Relaxed structures: Fe7Co

Biaxial strain was applied to Fe7Co in the (001) plane. Positive strain is tensile. The atoms and the rest of the lattice relaxed, so that the only stress is the imposed one.

Fe7Co (Im-3m), spin-polarized, relaxed in r2SCAN (VASP):
{"group": "Im-3m", "cell": {"a": 5.697}, "sites": [["Co", "2a", 0, 0, 0], ["Fe", "6b", 0, 0, 0.5], ["Fe", "8c", 0.25, 0.25, 0.25]]}

Fe7Co (Im-3m), -2% biaxial strain in the (001) plane, spin-polarized, relaxed in r2SCAN (VASP):
{"group": "I4/mmm", "cell": {"a": 5.583, "c": 5.854}, "sites": [["Co", "2a", 0, 0, 0], ["Fe", "2b", 0, 0, 0.5], ["Fe", "4c", 0, 0.5, 0], ["Fe", "8f", 0.25, 0.25, 0.25]]}

Fe7Co (Im-3m), -2% biaxial strain in the (001) plane, spin-polarized, relaxed in PBEsol (VASP):
{"group": "I4/mmm", "cell": {"a": 5.476, "c": 5.716}, "sites": [["Co", "2a", 0, 0, 0], ["Fe", "2b", 0, 0, 0.5], ["Fe", "4c", 0, 0.5, 0], ["Fe", "8f", 0.25, 0.25, 0.25]]}

Fe7Co (Im-3m), -1% biaxial strain in the (001) plane, spin-polarized, relaxed in r2SCAN (VASP):
{"group": "I4/mmm", "cell": {"a": 5.64, "c": 5.776}, "sites": [["Co", "2a", 0, 0, 0], ["Fe", "2b", 0, 0, 0.5], ["Fe", "4c", 0, 0.5, 0], ["Fe", "8f", 0.25, 0.25, 0.25]]}

Fe7Co (Im-3m), -1% biaxial strain in the (001) plane, spin-polarized, relaxed in PBEsol (VASP):
{"group": "I4/mmm", "cell": {"a": 5.531, "c": 5.646}, "sites": [["Co", "2a", 0, 0, 0], ["Fe", "2b", 0, 0, 0.5], ["Fe", "4c", 0, 0.5, 0], ["Fe", "8f", 0.25, 0.25, 0.25]]}

Fe7Co (Im-3m), +1% biaxial strain in the (001) plane, spin-polarized, relaxed in r2SCAN (VASP):
{"group": "I4/mmm", "cell": {"a": 5.754, "c": 5.615}, "sites": [["Co", "2a", 0, 0, 0], ["Fe", "2b", 0, 0, 0.5], ["Fe", "4c", 0, 0.5, 0], ["Fe", "8f", 0.25, 0.25, 0.25]]}

Fe7Co (Im-3m), +1% biaxial strain in the (001) plane, spin-polarized, relaxed in PBEsol (VASP):
{"group": "I4/mmm", "cell": {"a": 5.643, "c": 5.534}, "sites": [["Co", "2a", 0, 0, 0], ["Fe", "2b", 0, 0, 0.5], ["Fe", "4c", 0, 0.5, 0], ["Fe", "8f", 0.25, 0.25, 0.25]]}

Fe7Co (Im-3m), +2% biaxial strain in the (001) plane, spin-polarized, relaxed in r2SCAN (VASP):
{"group": "I4/mmm", "cell": {"a": 5.811, "c": 5.55}, "sites": [["Co", "2a", 0, 0, 0], ["Fe", "2b", 0, 0, 0.5], ["Fe", "4c", 0, 0.5, 0], ["Fe", "8f", 0.25, 0.25, 0.25]]}

Fe7Co (Im-3m), +2% biaxial strain in the (001) plane, spin-polarized, relaxed in PBEsol (VASP):
{"group": "I4/mmm", "cell": {"a": 5.699, "c": 5.483}, "sites": [["Co", "2a", 0, 0, 0], ["Fe", "2b", 0, 0, 0.5], ["Fe", "4c", 0, 0.5, 0], ["Fe", "8f", 0.25, 0.25, 0.25]]}

Fe7Co (Im-3m), +2% biaxial strain in the (001) plane, other dimensions held, spin-polarized, relaxed in r2SCAN (VASP):
{"group": "I4/mmm", "cell": {"a": 5.811, "c": 5.697}, "sites": [["Co", "2a", 0, 0, 0], ["Fe", "2b", 0, 0, 0.5], ["Fe", "4c", 0, 0.5, 0], ["Fe", "8f", 0.25, 0.25, 0.25]]}

Fe7Co (Im-3m), +2% biaxial strain in the (001) plane, other dimensions held, spin-polarized, relaxed in PBEsol (VASP):
{"group": "I4/mmm", "cell": {"a": 5.699, "c": 5.587}, "sites": [["Co", "2a", 0, 0, 0], ["Fe", "2b", 0, 0, 0.5], ["Fe", "4c", 0, 0.5, 0], ["Fe", "8f", 0.25, 0.25, 0.25]]}
